Relaxed structures: CeCu2Si2

In CeCu2Si2, every Si atom was replaced by Sn or Pb. Each began in the structure of CeCu2Si2, and the atoms and the lattice relaxed within its symmetry.

CeCu2Si2 (I4/mmm), relaxed in PBEsol (our DFT code):
{"group": "I4/mmm", "cell": {"a": 4.032, "c": 9.702}, "sites": [["Ce", "2a", 0, 0, 0], ["Cu", "4d", 0, 0.5, 0.25], ["Si", "4e", 0, 0, 0.3787]]}

CeCu2Si2 (I4/mmm), relaxed in HSE06 (our DFT code):
{"group": "I4/mmm", "cell": {"a": 4.031, "c": 9.938}, "sites": [["Ce", "2a", 0, 0, 0], ["Cu", "4d", 0, 0.5, 0.25], ["Si", "4e", 0, 0, 0.3819]]}

CeCu2Sn2 (I4/mmm), spin-polarized, unstable to distortion according to a learned potential, relaxed in r2SCAN (VASP):
{"group": "I4/mmm", "cell": {"a": 4.407, "c": 10.986}, "sites": [["Ce", "2a", 0, 0, 0], ["Cu", "4d", 0, 0.5, 0.25], ["Sn", "4e", 0, 0, 0.3716]]}

CeCu2Sn2 (I4/mmm), spin-polarized, unstable to distortion according to a learned potential, relaxed in HSE06 (our DFT code):
{"group": "I4/mmm", "cell": {"a": 4.438, "c": 10.941}, "sites": [["Ce", "2a", 0, 0, 0], ["Cu", "4d", 0, 0.5, 0.25], ["Sn", "4e", 0, 0, 0.3716]]}

CeCu2Pb2 (I4/mmm), spin-polarized, unstable to distortion according to a learned potential, relaxed in r2SCAN (VASP):
{"group": "I4/mmm", "cell": {"a": 4.508, "c": 11.322}, "sites": [["Ce", "2a", 0, 0, 0], ["Cu", "4d", 0, 0.5, 0.25], ["Pb", "4e", 0, 0, 0.3696]]}

CeCu2Pb2 (I4/mmm), spin-polarized, unstable to distortion according to a learned potential, relaxed in HSE06 (our DFT code):
{"group": "I4/mmm", "cell": {"a": 4.535, "c": 11.264}, "sites": [["Ce", "2a", 0, 0, 0], ["Cu", "4d", 0, 0.5, 0.25], ["Pb", "4e", 0, 0, 0.3699]]}
